Relaxed structures: YB2C2

In YB2C2, every Y atom was replaced by Sc or La. Each began in the structure of YB2C2, and the atoms and the lattice relaxed within its symmetry.

YB2C2 (P4/mbm), relaxed in PBEsol (VASP):
{"group": "P4/mbm", "cell": {"a": 5.33, "c": 3.509}, "sites": [["B", "4h", 0.1363, 0.6363, 0.5], ["C", "4h", 0.1623, 0.3377, 0.5], ["Y", "2a", 0, 0, 0]]}

YB2C2 (P4/mbm), relaxed in LDA (GPAW):
{"group": "P4/mbm", "cell": {"a": 5.29, "c": 3.465}, "sites": [["B", "4h", 0.136, 0.636, 0.5], ["C", "4h", 0.1624, 0.3376, 0.5], ["Y", "2a", 0, 0, 0]]}

ScB2C2 (P4/mbm), relaxed in LDA (GPAW):
{"group": "P4/mbm", "cell": {"a": 5.219, "c": 3.165}, "sites": [["B", "4h", 0.1348, 0.6348, 0.5], ["C", "4h", 0.1638, 0.3362, 0.5], ["Sc", "2a", 0, 0, 0]]}

ScB2C2 (P4/mbm), relaxed in r2SCAN (VASP):
{"group": "P4/mbm", "cell": {"a": 5.265, "c": 3.285}, "sites": [["B", "4h", 0.1355, 0.6355, 0.5], ["C", "4h", 0.1633, 0.3367, 0.5], ["Sc", "2a", 0, 0, 0]]}

LaB2C2 (P4/mbm), relaxed in PBEsol (VASP):
{"group": "P4/mbm", "cell": {"a": 5.382, "c": 3.911}, "sites": [["B", "4h", 0.1373, 0.6373, 0.5], ["C", "4h", 0.1615, 0.3385, 0.5], ["La", "2a", 0, 0, 0]]}

LaB2C2 (P4/mbm), relaxed in LDA (GPAW):
{"group": "P4/mbm", "cell": {"a": 5.344, "c": 3.891}, "sites": [["B", "4h", 0.1371, 0.6371, 0.5], ["C", "4h", 0.1615, 0.3385, 0.5], ["La", "2a", 0, 0, 0]]}

ScB2C2 (P4/mbm), held on the lattice of YB2C2, relaxed in PBEsol (VASP):
{"group": "P4/mbm", "cell": {"a": 5.33, "c": 3.509}, "sites": [["B", "4h", 0.1369, 0.6369, 0.5], ["C", "4h", 0.1623, 0.3377, 0.5], ["Sc", "2a", 0, 0, 0]]}

ScB2C2 (P4/mbm), held on the lattice of YB2C2, relaxed in LDA (GPAW):
{"group": "P4/mbm", "cell": {"a": 5.291, "c": 3.465}, "sites": [["B", "4h", 0.1367, 0.6367, 0.5], ["C", "4h", 0.1625, 0.3375, 0.5], ["Sc", "2a", 0, 0, 0]]}
